Relaxed structures: Zr3Al3C5

Biaxial strain was applied to Zr3Al3C5 in the (10-10) plane. Positive strain is tensile. Indices refer to the conventional cell of the ordered crystal (P63/mmc). The atoms and the rest of the lattice relaxed, so that the only stress is the imposed one.

Zr3Al3C5 (P63/mmc), -1.5% biaxial strain in the (10-10) plane, relaxed in r2SCAN (VASP):
{"group": "Cmcm", "cell": {"a": 3.298, "b": 5.842, "c": 27.213}, "sites": [["Al", "4c", 0, 0.002, 0.75], ["Al", "8f", 0, 0.3331, 0.6776], ["C", "4c", 0, 0.3321, 0.75], ["C", "8f", 0, 0.0011, 0.653], ["C", "8f", 0, 0.3332, 0.5503], ["Zr", "4a", 0, 0, 0], ["Zr", "8f", 0, 0.335, 0.096]]}

Zr3Al3C5 (P63/mmc), -1.5% biaxial strain in the (10-10) plane, relaxed in PBEsol (GPAW):
{"group": "Cmcm", "cell": {"a": 3.284, "b": 5.82, "c": 27.051}, "sites": [["Al", "4c", 0, 0.0015, 0.75], ["Al", "8f", 0, 0.3322, 0.6767], ["C", "4c", 0, 0.3314, 0.75], ["C", "8f", 0, 0.0005, 0.6515], ["C", "8f", 0, 0.333, 0.5498], ["Zr", "4a", 0, 0, 0], ["Zr", "8f", 0, 0.3353, 0.0954]]}

Zr3Al3C5 (P63/mmc), -3% biaxial strain in the (10-10) plane, relaxed in r2SCAN (VASP):
{"group": "Cmcm", "cell": {"a": 3.248, "b": 5.888, "c": 26.799}, "sites": [["Al", "4c", 0, 0.0035, 0.75], ["Al", "8f", 0, 0.3322, 0.6777], ["C", "4c", 0, 0.3303, 0.75], ["C", "8f", 0, 0.0018, 0.6534], ["C", "8f", 0, 0.3329, 0.5504], ["Zr", "4a", 0, 0, 0], ["Zr", "8f", 0, 0.337, 0.0963]]}

Zr3Al3C5 (P63/mmc), -3% biaxial strain in the (10-10) plane, relaxed in PBEsol (GPAW):
{"group": "Cmcm", "cell": {"a": 3.234, "b": 5.869, "c": 26.639}, "sites": [["Al", "4c", 0, 0.0027, 0.75], ["Al", "8f", 0, 0.3308, 0.6768], ["C", "4c", 0, 0.3291, 0.75], ["C", "8f", 0, 0.0009, 0.6519], ["C", "8f", 0, 0.3326, 0.5499], ["Zr", "4a", 0, 0, 0], ["Zr", "8f", 0, 0.3376, 0.0957]]}

Zr3Al3C5 (P63/mmc), -4.5% biaxial strain in the (10-10) plane, relaxed in r2SCAN (VASP):
{"group": "Cmcm", "cell": {"a": 3.197, "b": 5.937, "c": 26.384}, "sites": [["Al", "4c", 0, 0.005, 0.75], ["Al", "8f", 0, 0.3313, 0.6777], ["C", "4c", 0, 0.3285, 0.75], ["C", "8f", 0, 0.0026, 0.6537], ["C", "8f", 0, 0.3326, 0.5505], ["Zr", "4a", 0, 0, 0], ["Zr", "8f", 0, 0.3392, 0.0965]]}

Zr3Al3C5 (P63/mmc), -4.5% biaxial strain in the (10-10) plane, relaxed in PBEsol (GPAW):
{"group": "Cmcm", "cell": {"a": 3.184, "b": 5.921, "c": 26.228}, "sites": [["Al", "4c", 0, 0.0037, 0.75], ["Al", "8f", 0, 0.3291, 0.6768], ["C", "4c", 0, 0.3267, 0.75], ["C", "8f", 0, 0.0011, 0.6523], ["C", "8f", 0, 0.3322, 0.55], ["Zr", "4a", 0, 0, 0], ["Zr", "8f", 0, 0.34, 0.096]]}

Zr3Al3C5 (P63/mmc), -4.5% biaxial strain in the (10-10) plane, other dimensions held, relaxed in r2SCAN (VASP):
{"group": "Cmcm", "cell": {"a": 3.197, "b": 5.799, "c": 26.384}, "sites": [["Al", "4c", 0, 0.0014, 0.75], ["Al", "8f", 0, 0.3297, 0.6779], ["C", "4c", 0, 0.3279, 0.75], ["C", "8f", 0, 0.0001, 0.1536], ["C", "8f", 0, 0.3323, 0.5505], ["Zr", "4a", 0, 0, 0], ["Zr", "8f", 0, 0.3382, 0.0967]]}

Zr3Al3C5 (P63/mmc), -4.5% biaxial strain in the (10-10) plane, other dimensions held, relaxed in PBEsol (GPAW):
{"group": "Cmcm", "cell": {"a": 3.184, "b": 5.775, "c": 26.228}, "sites": [["Al", "4c", 0, 0.0006, 0.75], ["Al", "8f", 0, 0.3283, 0.677], ["C", "4c", 0, 0.3268, 0.75], ["C", "8f", 0, 0.0011, 0.1522], ["C", "8f", 0, 0.332, 0.55], ["Zr", "4a", 0, 0, 0], ["Zr", "8f", 0, 0.3386, 0.0961]]}
